Relaxed structures: Ba2MgN6C6O6

In Ba2MgN6C6O6, every Ba atom was replaced by Ca, Sr or Pb. Each began in the structure of Ba2MgN6C6O6, and the atoms and the lattice relaxed within its symmetry.

Ba2MgN6C6O6 (R-3), relaxed in r2SCAN (our DFT code):
{"group": "R-3", "cell": {"a": 6.986, "c": 16.972}, "sites": [["Ba", "6c", 0, 0, 0.216], ["C", "18f", 0.0583, 0.2121, 0.5897], ["Mg", "3a", 0, 0, 0], ["N", "18f", 0.0595, 0.219, 0.4101], ["O", "18f", 0.0265, 0.7772, 0.0778]]}

Ca2MgN6C6O6 (R-3), relaxed in PBEsol (our DFT code):
{"group": "R-3", "cell": {"a": 6.654, "c": 16.368}, "sites": [["C", "18f", 0.0523, 0.2188, 0.5856], ["Ca", "6c", 0, 0, 0.2048], ["Mg", "3a", 0, 0, 0], ["N", "18f", 0.0544, 0.2282, 0.4135], ["O", "18f", 0.0025, 0.2378, 0.9148]]}

Sr2MgN6C6O6 (R-3), relaxed in PBEsol (our DFT code):
{"group": "R-3", "cell": {"a": 6.782, "c": 16.63}, "sites": [["C", "18f", 0.0539, 0.2162, 0.587], ["Mg", "3a", 0, 0, 0], ["N", "18f", 0.0555, 0.2245, 0.4124], ["O", "18f", 0.0073, 0.7665, 0.082], ["Sr", "6c", 0, 0, 0.2099]]}

Pb2MgN6C6O6 (R-3), relaxed in r2SCAN (our DFT code) (doubtful: two programs disagree under PBEsol):
{"group": "R-3", "cell": {"a": 6.837, "c": 16.803}, "sites": [["C", "18f", 0.0566, 0.8413, 0.5876], ["Mg", "3a", 0, 0, 0], ["N", "18f", 0.0582, 0.8353, 0.4123], ["O", "18f", 0.0158, 0.2428, 0.0803], ["Pb", "6c", 0, 0, 0.2098]]}

Pb2MgN6C6O6 (R-3), relaxed in PBEsol (VASP) (doubtful: two programs disagree under PBEsol):
{"group": "R-3", "cell": {"a": 6.83, "c": 16.654}, "sites": [["C", "18f", 0.056, 0.2159, 0.5873], ["Mg", "3a", 0, 0, 0], ["N", "18f", 0.0576, 0.2233, 0.4125], ["O", "18f", 0.0124, 0.7716, 0.0808], ["Pb", "6c", 0, 0, 0.2096]]}

Pb2MgN6C6O6 (R-3), held on the lattice of Ba2MgN6C6O6, relaxed in HSE06 (our DFT code):
{"group": "R-3", "cell": {"a": 6.973, "c": 17.268}, "sites": [["C", "18f", 0.0634, 0.2133, 0.5869], ["Mg", "3a", 0, 0, 0], ["N", "18f", 0.0651, 0.2201, 0.4133], ["O", "18f", 0.0338, 0.7867, 0.0806], ["Pb", "6c", 0, 0, 0.2069]]}

Pb2MgN6C6O6 (R-3), held on the lattice of Ba2MgN6C6O6, relaxed in PBEsol (our DFT code):
{"group": "R-3", "cell": {"a": 6.96, "c": 16.858}, "sites": [["C", "18f", 0.0608, 0.2141, 0.5867], ["Mg", "3a", 0, 0, 0], ["N", "18f", 0.0625, 0.221, 0.4132], ["O", "18f", 0.0266, 0.7814, 0.0812], ["Pb", "6c", 0, 0, 0.2079]]}

Pb2MgN6C6O6 (R-3), held on the lattice of Ba2MgN6C6O6, relaxed in r2SCAN (our DFT code):
{"group": "R-3", "cell": {"a": 6.986, "c": 16.974}, "sites": [["C", "18f", 0.062, 0.2133, 0.5871], ["Mg", "3a", 0, 0, 0], ["N", "18f", 0.0637, 0.2204, 0.4129], ["O", "18f", 0.031, 0.7842, 0.0807], ["Pb", "6c", 0, 0, 0.2074]]}
